Relaxed structures: InSn3

Films of InSn3 with (0001) faces were cut to different thicknesses. Each has the bulk's composition, and bare surfaces. The in-plane lattice was held at the bulk's, and all atoms relaxed.

InSn3 (P63/mmc), relaxed in PBEsol (our DFT code):
{"group": "P6_3/mmc", "cell": {"a": 6.66, "c": 5.433}, "sites": [["In", "2c", "1/3", "2/3", 0.25], ["Sn", "6h", 0.1661, 0.3323, 0.75]]}

InSn3 (P63/mmc), relaxed in r2SCAN (our DFT code):
{"group": "P6_3/mmc", "cell": {"a": 6.711, "c": 5.504}, "sites": [["In", "2c", "1/3", "2/3", 0.25], ["Sn", "6h", 0.1654, 0.3307, 0.75]]}

InSn3 (P63/mmc), relaxed in WC (SIESTA):
{"group": "P6_3/mmc", "cell": {"a": 6.723, "c": 5.495}, "sites": [["In", "2c", "1/3", "2/3", 0.25], ["Sn", "6h", 0.1664, 0.3328, 0.75]]}

The (0001) surface of InSn3 (P63/mmc), 5.5 Å film, relaxed in PBEsol (our DFT code):
8
Lattice="6.6605 0 0 -3.3302 5.7682 0 0 0 15.7367" pbc="T T F"
In 3.33 1.923 6.501
Sn 0 1.899 6.555
Sn -1.686 4.819 6.555
Sn 1.686 4.819 6.555
Sn 1.644 0.949 9.182
Sn 5.016 0.949 9.182
In 0 3.845 9.236
Sn 3.33 3.87 9.182

The (0001) surface of InSn3 (P63/mmc), 5.5 Å film, relaxed in r2SCAN (our DFT code):
8
Lattice="6.7105 0 0 -3.3553 5.8115 0 0 0 15.7367" pbc="T T F"
Sn 0 1.901 6.545
In 3.355 1.937 6.483
Sn -1.709 4.861 6.545
Sn 1.709 4.861 6.545
Sn 1.646 0.951 9.192
Sn 5.064 0.951 9.192
Sn 3.355 3.91 9.192
In 0 3.874 9.253

The (0001) surface of InSn3 (P63/mmc), 5.5 Å film, relaxed in WC (SIESTA):
8
Lattice="6.7232 0 0 -3.3616 5.8225 0 0 0 15.7367" pbc="T T F"
In 3.362 1.941 6.383
Sn 0 1.921 6.567
Sn -1.698 4.862 6.567
Sn 1.698 4.862 6.567
Sn 1.664 0.961 9.17
Sn 5.06 0.961 9.17
Sn 3.362 3.901 9.17
In 0 3.882 9.354

The (0001) surface of InSn3 (P63/mmc), 8.2 Å film, relaxed in PBEsol (our DFT code):
12
Lattice="6.6605 0 0 -3.3302 5.7682 0 0 0 18.4734" pbc="T T F"
In 3.33 1.923 6.452
Sn 0 1.956 6.671
Sn -1.636 4.79 6.671
Sn 1.636 4.79 6.671
Sn 1.651 0.953 9.237
Sn 5.009 0.953 9.237
In 0 3.845 9.237
Sn 3.33 3.862 9.237
Sn 0 1.956 11.803
Sn -1.636 4.79 11.803
Sn 1.636 4.79 11.803
In 3.33 1.923 12.022

The (0001) surface of InSn3 (P63/mmc), 8.2 Å film, relaxed in r2SCAN (our DFT code):
12
Lattice="6.7105 0 0 -3.3553 5.8115 0 0 0 18.4734" pbc="T T F"
In 3.355 1.937 6.408
Sn 0 2 6.651
Sn -1.624 4.812 6.651
Sn 1.624 4.812 6.651
Sn 1.616 0.933 9.237
Sn 5.094 0.933 9.237
In 0 3.874 9.237
Sn 3.355 3.945 9.237
Sn 0 2 11.822
Sn -1.624 4.812 11.822
Sn 1.624 4.812 11.822
In 3.355 1.937 12.066

The (0001) surface of InSn3 (P63/mmc), 8.2 Å film, relaxed in WC (SIESTA):
12
Lattice="6.7232 0 0 -3.3616 5.8225 0 0 0 18.4734" pbc="T T F"
In 3.362 1.941 6.373
Sn 0 1.97 6.652
Sn -1.655 4.837 6.652
Sn 1.655 4.837 6.652
Sn 1.682 0.971 9.237
Sn 5.041 0.971 9.237
In 0 3.882 9.237
Sn 3.362 3.88 9.237
Sn 0 1.97 11.821
Sn -1.655 4.837 11.821
Sn 1.655 4.837 11.821
In 3.362 1.941 12.1

The (0001) surface of InSn3 (P63/mmc), 10.9 Å film, relaxed in PBEsol (our DFT code):
16
Lattice="6.6605 0 0 -3.3302 5.7682 0 0 0 21.2101" pbc="T T F"
In 3.33 1.923 6.398
Sn 0 1.88 6.486
Sn -1.702 4.828 6.486
Sn 1.702 4.828 6.486
Sn 1.644 0.949 9.119
Sn 5.016 0.949 9.119
Sn 3.33 3.869 9.119
In 0 3.845 9.216
In 3.33 1.923 11.994
Sn 0 1.899 12.091
Sn -1.686 4.819 12.091
Sn 1.686 4.819 12.091
Sn 1.628 0.94 14.724
Sn 5.032 0.94 14.724
Sn 3.33 3.888 14.724
In 0 3.845 14.812

The (0001) surface of InSn3 (P63/mmc), 10.9 Å film, relaxed in r2SCAN (our DFT code):
16
Lattice="6.7105 0 0 -3.3553 5.8115 0 0 0 21.2101" pbc="T T F"
In 3.355 1.937 6.27
Sn 0 1.873 6.399
Sn -1.733 4.875 6.399
Sn 1.733 4.875 6.399
Sn 1.647 0.951 8.994
Sn 5.063 0.951 8.994
Sn 3.355 3.91 8.994
In 0 3.874 9.274
In 3.355 1.937 11.936
Sn 0 1.902 12.216
Sn -1.708 4.861 12.216
Sn 1.708 4.861 12.216
Sn 1.622 0.937 14.811
Sn 5.088 0.937 14.811
Sn 3.355 3.938 14.811
In 0 3.874 14.941

The (0001) surface of InSn3 (P63/mmc), 10.9 Å film, relaxed in WC (SIESTA):
16
Lattice="6.7232 0 0 -3.3616 5.8225 0 0 0 21.2101" pbc="T T F"
In 3.362 1.941 6.316
Sn 0 1.901 6.438
Sn -1.715 4.872 6.438
Sn 1.715 4.872 6.438
Sn 1.658 0.957 9.108
Sn 5.065 0.957 9.108
Sn 3.362 3.908 9.108
In 0 3.882 9.196
In 3.362 1.941 12.014
Sn 0 1.915 12.102
Sn -1.704 4.865 12.102
Sn 1.704 4.865 12.102
Sn 1.647 0.951 14.772
Sn 5.076 0.951 14.772
Sn 3.362 3.921 14.772
In 0 3.882 14.894
